Fe2RuRhPt2 (P4mm)

This crystal was built from FeRhPt (I4mm) by making a 1 + 1 superlattice of Rh and Ru (001) planes.

We optimised the atoms and lattice with plane-wave PBEsol in VASP, keeping the symmetry. We then ran v2-sregTM (VASP) on the result. For comparison we relaxed it with the machine-learned potential PET-OMat-S.

Computing times, on virtual CPUs of a shared Intel Xeon server
Method | k-points | One run
PBEsol (VASP) | 13×13×3 | not given
v2-sregTM (VASP) | 13×13×3 | not given
r2SCAN (VASP) | 13×13×3 | not given
PET-OMat-S | n/a | under 1 s on 1 CPU
PBEsol+DMFT (w2dynamics) | 14×14×4 | 8.6 min on 16 CPUs
One run is the wall time to compute the 6-atom cell from scratch, at fixed geometry with those k-points, plus any analysis of its bands, orbitals and charges, which differs between methods. DMFT's k-points and times are for primitive cells, which can have fewer atoms, and one run covers its bands and all the iterations of its loop.

The anisotropy is the energy with the spins across an axis, as a mean over such directions, less that with them along it. Here that axis is the crystal's main axis of symmetry. It is the spin-orbit part alone, with no dipolar or shape energy, for a perfectly ordered crystal at 0 K, from the magnetic force theorem on a finer k-mesh than the one listed (in the first method, 24×24×6). In tests on 17 metals, PBEsol gave the measured sign for 16, but came within a factor of two for only 10. v2-sregTM is a simplified and regularised form of Tao and Mo's meta-GGA. Bulk Fe2RuRhPt2 (1 + 1 superlattice) was computed with parallel spins. At its relaxed geometry under PBEsol, one antiparallel start ends about 20 meV per magnetic atom lower, so the moment, gap and stability given are not the ground state's.

The crystal is tetragonal (P4mm). Its primitive cell in extended XYZ format, in Å:
6
Lattice="2.6756 0 0 0 2.6756 0 0 0 11.064" pbc="T T T"
Fe 0 0 0.036
Fe 1.338 1.338 5.537
Ru 1.338 1.338 1.683
Rh 0 0 7.256
Pt 0 0 3.687
Pt 1.338 1.338 9.282

Method | Formation energy (eV/atom) | Spin moment per atom (μB) | Volume per atom (Å³) | Magnetocrystalline anisotropy (positive for an easy axis), in meV/atom
PBEsol | −0.048 | 0.81 | 13.20 | 0.139
PET-OMat-S | −0.062 | n/a | 13.28 | n/a
v2-sregTM | n/a | 0.88 | n/a | n/a

It has no band gap in PBEsol, and the states at the Fermi level are mainly Fe d and Rh d. r2SCAN in the program VASP disagrees on the spin moment per atom, giving 1.20 μB. Dynamical mean-field theory (PBEsol+DMFT in w2dynamics; U = 6.6 eV and J = 0.82 eV on Fe d; U = 4.5 eV and J = 0.67 eV on Rh d; U = 4.7 eV and J = 0.62 eV on Ru d) describes the paramagnet at 600 K. Such results depend on U and J. The paramagnet is a bad metal, in which d electrons of Fe scatter too strongly to form quasiparticles, so it has no mass enhancement. It has unscreened d moments of up to 2.3 μB.

At 0 K, PET-OMat-S finds no imaginary vibration at the zone centre.